Relaxed structures: TaNbS2Te2

Biaxial strain was applied to TaNbS2Te2 in the (0001) plane. Positive strain is tensile. Indices refer to the conventional cell of the ordered crystal (P-6m2). The atoms and the rest of the lattice relaxed, so that the only stress is the imposed one.

TaNbS2Te2 (P-6m2), -3% biaxial strain in the (0001) plane, relaxed in PBE+D3(BJ) (GPAW):
{"group": "P-6m2", "cell": {"a": 3.342, "c": 12.721}, "sites": [["Nb", "1b", 0, 0, 0.5], ["S", "2i", "2/3", "1/3", 0.3786], ["Ta", "1a", 0, 0, 0], ["Te", "2h", "1/3", "2/3", 0.1571]]}

TaNbS2Te2 (P-6m2), -1.5% biaxial strain in the (0001) plane, relaxed in PBE+D3(BJ) (GPAW):
{"group": "P-6m2", "cell": {"a": 3.393, "c": 12.431}, "sites": [["Nb", "1b", 0, 0, 0.5], ["S", "2i", "2/3", "1/3", 0.3776], ["Ta", "1a", 0, 0, 0], ["Te", "2h", "1/3", "2/3", 0.1573]]}

TaNbS2Te2 (P-6m2), +1.5% biaxial strain in the (0001) plane, relaxed in PBE+D3(BJ) (GPAW):
{"group": "P-6m2", "cell": {"a": 3.497, "c": 12.159}, "sites": [["Nb", "1b", 0, 0, 0.5], ["S", "2i", "2/3", "1/3", 0.3777], ["Ta", "1a", 0, 0, 0], ["Te", "2h", "1/3", "2/3", 0.1564]]}

TaNbS2Te2 (P-6m2), +3% biaxial strain in the (0001) plane, relaxed in PBE+D3(BJ) (GPAW):
{"group": "P-6m2", "cell": {"a": 3.549, "c": 12.058}, "sites": [["Nb", "1b", 0, 0, 0.5], ["S", "2i", "2/3", "1/3", 0.3781], ["Ta", "1a", 0, 0, 0], ["Te", "2h", "1/3", "2/3", 0.1557]]}

TaNbS2Te2 (P-6m2), +3% biaxial strain in the (0001) plane, other dimensions held, relaxed in PBE+D3(BJ) (GPAW):
{"group": "P-6m2", "cell": {"a": 3.549, "c": 12.27}, "sites": [["Nb", "1b", 0, 0, 0.5], ["S", "2i", "2/3", "1/3", 0.3797], ["Ta", "1a", 0, 0, 0], ["Te", "2h", "1/3", "2/3", 0.1536]]}
